Relaxed structures: Cs2Hg3Sn2S8

In Cs2Hg3Sn2S8, a fraction x of the Cs atoms was replaced by Rb. Every composition used one cell of 15 atoms with 2 of these sites, and the atoms and the lattice relaxed.

Cs2Hg3Sn2S8 (P-1), relaxed in r2SCAN (our DFT code):
{"group": "P-1", "cell": {"a": 6.866, "b": 8.031, "c": 9.337, "alpha": 108.06, "beta": 92.59, "gamma": 108.75}, "sites": [["Cs", "2i", 0.3909, 0.5435, 0.7535], ["Hg", "1a", 0, 0, 0], ["Hg", "2i", 0.1704, 0.916, 0.6182], ["S", "2i", 0.0036, 0.7069, 0.9993], ["S", "2i", 0.1625, 0.6446, 0.3936], ["S", "2i", 0.2219, 0.1364, 0.3807], ["S", "2i", 0.4233, 0.1374, 0.8427], ["Sn", "2i", 0.2439, 0.8393, 0.2391]]}

Cs2Hg3Sn2S8 (P-1), relaxed in r2SCAN+D3(BJ)-ATM (our DFT code):
{"group": "P-1", "cell": {"a": 6.834, "b": 7.941, "c": 9.197, "alpha": 107.81, "beta": 92.65, "gamma": 109.12}, "sites": [["Cs", "2i", 0.3893, 0.5431, 0.7525], ["Hg", "1a", 0, 0, 0], ["Hg", "2i", 0.1682, 0.9147, 0.6204], ["S", "2i", 0.0021, 0.2984, 0.0031], ["S", "2i", 0.1646, 0.6394, 0.3963], ["S", "2i", 0.2244, 0.1356, 0.3823], ["S", "2i", 0.424, 0.1389, 0.8477], ["Sn", "2i", 0.2434, 0.8348, 0.238]]}

Cs2Hg3Sn2S8 (P-1), relaxed in HISS+SOC (our DFT code):
{"group": "P-1", "cell": {"a": 6.784, "b": 8.098, "c": 9.636, "alpha": 109.88, "beta": 91.82, "gamma": 109.01}, "sites": [["Cs", "2i", 0.4041, 0.5359, 0.7615], ["Hg", "1a", 0, 0, 0], ["Hg", "2i", 0.1679, 0.9038, 0.6093], ["S", "2i", 0.0144, 0.7176, 0.0031], ["S", "2i", 0.1527, 0.6519, 0.3764], ["S", "2i", 0.2232, 0.1473, 0.379], ["S", "2i", 0.4153, 0.1245, 0.8297], ["Sn", "2i", 0.2446, 0.8526, 0.2393]]}

Cs2Hg3Sn2S8 (P-1), relaxed in optB88-vdW (CP2K):
{"group": "P-1", "cell": {"a": 6.94, "b": 7.983, "c": 9.331, "alpha": 108.19, "beta": 92.46, "gamma": 109.29}, "sites": [["Cs", "2i", 0.3837, 0.5441, 0.7541], ["Hg", "1a", 0, 0, 0], ["Hg", "2i", 0.1579, 0.9117, 0.6231], ["S", "2i", 0.0042, 0.303, 0.9996], ["S", "2i", 0.1671, 0.6336, 0.3965], ["S", "2i", 0.2336, 0.1417, 0.3855], ["S", "2i", 0.4225, 0.1435, 0.8504], ["Sn", "2i", 0.2482, 0.8339, 0.2403]]}

CsRbHg3Sn2S8 (P1), relaxed in PBEsol (our DFT code) (doubtful: two programs disagree under PBEsol):
15
Lattice="6.7824 -0.0287 0.0341 -2.5772 7.438 0.0005 -0.3918 -3.1019 8.4831" pbc="T T T"
S 5.984 2.168 0.131
S 1.72 5.819 1.268
Sn -0.546 5.418 2
Cs 2.893 2.591 2.167
Hg 5.284 -0.604 3.226
S 1.052 -0.216 3.258
S -0.703 3.491 3.422
S 4.611 0.819 5.127
S 2.733 4.445 5.343
Hg -1.525 4.962 5.255
Rb 0.886 1.697 6.365
Sn 4.36 -1.122 6.524
S 2.063 -1.408 7.2
S -2.137 2.108 8.377
Hg -2.952 4.321 8.445

CsRbHg3Sn2S8 (P1), relaxed in r2SCAN+D3(BJ)-ATM (our DFT code):
15
Lattice="6.8011 -0.048 0.0116 -2.6053 7.4854 0.0001 -0.413 -3.1279 8.5646" pbc="T T T"
S -0.778 2.209 0.068
S 1.639 5.916 1.267
Sn -0.603 5.475 2.027
Cs 2.851 2.62 2.143
Hg 5.258 -0.56 3.226
S 1.039 -0.211 3.289
S -0.71 3.527 3.414
S 4.599 0.784 5.193
Hg -1.54 4.908 5.317
S 2.708 4.435 5.374
Rb 0.914 1.662 6.433
Sn 4.388 -1.178 6.556
S 2.105 -1.489 7.245
S -2.211 2.127 8.491
Hg -2.998 4.348 8.542

CsRbHg3Sn2S8 (P1), relaxed in HSE06 (our DFT code) (doubtful: it relaxed to a cell whose proportions differ from the given one's by over 8%):
15
Lattice="6.7491 -0.0913 0.0461 -2.6306 7.8182 -0.2701 -0.3508 -3.5534 9.2951" pbc="T T T"
S -1.759 5.613 -0.163
Hg 4.09 7.695 -0.203
S 5.858 2.067 0.004
S 1.607 6.213 1.452
Cs 2.608 2.785 1.997
Sn -0.716 5.87 2.007
S -0.925 3.825 3.246
S 0.987 -0.116 3.456
Hg 5.122 -0.682 3.75
Hg -1.428 4.891 5.375
S 2.743 4.274 5.683
S 4.773 0.363 5.91
Rb 1.29 1.299 6.709
Sn 4.471 -1.692 7.123
S 2.121 -1.909 7.631

CsRbHg3Sn2S8 (P1), relaxed in HISS+SOC (our DFT code):
15
Lattice="6.7305 -0.1185 0.0363 -2.6549 7.6587 -0.2188 -0.348 -3.4257 9.0974" pbc="T T T"
Hg 4.057 7.517 -0.173
S -1.821 5.468 -0.126
S 5.883 2.038 -0.008
S 1.551 6.085 1.408
Cs 2.623 2.705 1.995
Sn -0.731 5.699 2.002
S -0.899 3.692 3.263
S 0.993 -0.16 3.424
Hg 5.149 -0.647 3.608
Hg -1.491 4.797 5.336
S 2.701 4.239 5.567
S 4.71 0.435 5.721
Rb 1.203 1.332 6.651
Sn 4.45 -1.582 6.957
S 2.138 -1.851 7.5

CsRbHg3Sn2S8 (P1), relaxed in optB88-vdW (CP2K):
15
Lattice="6.9097 -0.0387 0.0283 -2.6362 7.5301 -0.0327 -0.4031 -3.179 8.6529" pbc="T T T"
S -0.799 2.264 0.033
S 1.713 5.912 1.23
Sn -0.552 5.489 2.044
Cs 2.955 2.626 2.161
Hg 5.446 -0.551 3.233
S 1.121 -0.195 3.36
S -0.673 3.497 3.443
S 4.646 0.815 5.229
S 2.717 4.408 5.406
Hg -1.613 4.888 5.375
Rb 0.873 1.658 6.496
Sn 4.423 -1.185 6.609
S 2.111 -1.468 7.346
S -2.206 2.073 8.577
Hg -3.018 4.344 8.588

Rb2Hg3Sn2S8 (P-1), relaxed in r2SCAN+D3(BJ)-ATM (our DFT code):
{"group": "P-1", "cell": {"a": 6.751, "b": 7.911, "c": 9.036, "alpha": 108.34, "beta": 92.21, "gamma": 109.24}, "sites": [["Hg", "1a", 0, 0, 0], ["Hg", "2i", 0.1666, 0.9185, 0.6244], ["Rb", "2i", 0.3869, 0.5408, 0.745], ["S", "2i", 0.0126, 0.6998, 0.9832], ["S", "2i", 0.1497, 0.6376, 0.3979], ["S", "2i", 0.238, 0.1367, 0.3746], ["S", "2i", 0.4163, 0.1685, 0.8503], ["Sn", "2i", 0.2483, 0.8282, 0.233]]}

Rb2Hg3Sn2S8 (P-1), relaxed in HSE06 (our DFT code) (doubtful: it relaxed to a cell whose proportions differ from the given one's by over 8%):
{"group": "P-1", "cell": {"a": 6.694, "b": 8.223, "c": 9.908, "alpha": 111.57, "beta": 90.78, "gamma": 109.52}, "sites": [["Hg", "1a", 0, 0, 0], ["Hg", "2i", 0.1731, 0.9004, 0.6002], ["Rb", "2i", 0.4244, 0.5192, 0.7524], ["S", "2i", 0.0328, 0.7201, 0.9924], ["S", "2i", 0.1231, 0.6531, 0.3607], ["S", "2i", 0.2388, 0.16, 0.3684], ["S", "2i", 0.4024, 0.1376, 0.823], ["Sn", "2i", 0.2463, 0.858, 0.2329]]}

Rb2Hg3Sn2S8 (P-1), relaxed in HISS+SOC (our DFT code):
{"group": "P-1", "cell": {"a": 6.693, "b": 8.066, "c": 9.616, "alpha": 110.38, "beta": 91.09, "gamma": 110.06}, "sites": [["Hg", "1a", 0, 0, 0], ["Hg", "2i", 0.1656, 0.902, 0.608], ["Rb", "2i", 0.4124, 0.5288, 0.7569], ["S", "2i", 0.0237, 0.7151, 0.9933], ["S", "2i", 0.1294, 0.6469, 0.3719], ["S", "2i", 0.2375, 0.1518, 0.3703], ["S", "2i", 0.4082, 0.1421, 0.828], ["Sn", "2i", 0.2448, 0.8483, 0.2342]]}

Rb2Hg3Sn2S8 (P-1), relaxed in optB88-vdW (CP2K):
{"group": "P-1", "cell": {"a": 6.853, "b": 7.959, "c": 9.111, "alpha": 108.85, "beta": 92.11, "gamma": 108.73}, "sites": [["Hg", "1a", 0, 0, 0], ["Hg", "2i", 0.1536, 0.9199, 0.6285], ["Rb", "2i", 0.378, 0.5434, 0.7416], ["S", "2i", 0.0192, 0.6963, 0.983], ["S", "2i", 0.1553, 0.6341, 0.4006], ["S", "2i", 0.2485, 0.1406, 0.3767], ["S", "2i", 0.4111, 0.1809, 0.8541], ["Sn", "2i", 0.2579, 0.8254, 0.2344]]}
